Relaxed structures: InAlPAs

In InAlPAs, every In atom was replaced by Y or Tl. Each began in the structure of InAlPAs, and the atoms and the lattice relaxed within its symmetry.

InAlPAs (R3m), relaxed in PBEsol (VASP):
{"group": "R3m", "cell": {"a": 4.09, "c": 19.967}, "sites": [["Al", "3a", 0, 0, 0.002], ["As", "3a", 0, 0, 0.6299], ["In", "3a", 0, 0, 0.4981], ["P", "3a", 0, 0, 0.12]]}

InAlPAs (R3m), relaxed in PBEsol+D3(BJ) (GPAW):
{"group": "R3m", "cell": {"a": 4.051, "c": 19.771}, "sites": [["Al", "3a", 0, 0, 0.0018], ["As", "3a", 0, 0, 0.6299], ["In", "3a", 0, 0, 0.4982], ["P", "3a", 0, 0, 0.1201]]}

InAlPAs (R3m), relaxed in SCAN (VASP):
{"group": "R3m", "cell": {"a": 4.088, "c": 19.978}, "sites": [["Al", "3a", 0, 0, 0.998], ["As", "3a", 0, 0, 0.3701], ["In", "3a", 0, 0, 0.5018], ["P", "3a", 0, 0, 0.8801]]}

InAlPAs (R3m), relaxed in PBEsol+D3 (SIESTA):
{"group": "R3m", "cell": {"a": 4.083, "c": 19.933}, "sites": [["Al", "3a", 0, 0, 0.9982], ["As", "3a", 0, 0, 0.3699], ["In", "3a", 0, 0, 0.5017], ["P", "3a", 0, 0, 0.8801]]}

YAlPAs (R3m), unstable to distortion according to a learned potential, relaxed in PBEsol (VASP):
{"group": "R3m", "cell": {"a": 4.144, "c": 21.356}, "sites": [["Al", "3a", 0, 0, 0.9966], ["As", "3a", 0, 0, 0.3677], ["P", "3a", 0, 0, 0.8856], ["Y", "3a", 0, 0, 0.5001]]}

YAlPAs (R3m), unstable to distortion according to a learned potential, relaxed in SCAN (VASP):
{"group": "R3m", "cell": {"a": 4.174, "c": 21.351}, "sites": [["Al", "3a", 0, 0, 0.9966], ["As", "3a", 0, 0, 0.3672], ["P", "3a", 0, 0, 0.8857], ["Y", "3a", 0, 0, 0.5006]]}

TlAlPAs (R3m), relaxed in PBEsol (VASP):
{"group": "R3m", "cell": {"a": 4.136, "c": 20.149}, "sites": [["Al", "3a", 0, 0, 0.0016], ["As", "3a", 0, 0, 0.6316], ["P", "3a", 0, 0, 0.1184], ["Tl", "3a", 0, 0, 0.4984]]}

TlAlPAs (R3m), relaxed in PBEsol+D3(BJ) (GPAW):
{"group": "R3m", "cell": {"a": 4.093, "c": 19.928}, "sites": [["Al", "3a", 0, 0, 0.9986], ["As", "3a", 0, 0, 0.3685], ["P", "3a", 0, 0, 0.8814], ["Tl", "3a", 0, 0, 0.5015]]}

TlAlPAs (R3m), relaxed in SCAN (VASP):
{"group": "R3m", "cell": {"a": 4.128, "c": 20.125}, "sites": [["Al", "3a", 0, 0, 0.0016], ["As", "3a", 0, 0, 0.6315], ["P", "3a", 0, 0, 0.1182], ["Tl", "3a", 0, 0, 0.4987]]}

TlAlPAs (R3m), relaxed in PBEsol+D3 (SIESTA):
{"group": "R3m", "cell": {"a": 4.128, "c": 20.11}, "sites": [["Al", "3a", 0, 0, 0.0014], ["As", "3a", 0, 0, 0.6318], ["P", "3a", 0, 0, 0.1182], ["Tl", "3a", 0, 0, 0.4985]]}

YAlPAs (R3m), held on the lattice of InAlPAs, relaxed in PBEsol (VASP):
{"group": "R3m", "cell": {"a": 4.09, "c": 19.967}, "sites": [["Al", "3a", 0, 0, 0.9991], ["As", "3a", 0, 0, 0.3657], ["P", "3a", 0, 0, 0.8844], ["Y", "3a", 0, 0, 0.5008]]}

YAlPAs (R3m), held on the lattice of InAlPAs, relaxed in SCAN (VASP):
{"group": "R3m", "cell": {"a": 4.088, "c": 19.979}, "sites": [["Al", "3a", 0, 0, 0.001], ["As", "3a", 0, 0, 0.6347], ["P", "3a", 0, 0, 0.1151], ["Y", "3a", 0, 0, 0.4992]]}
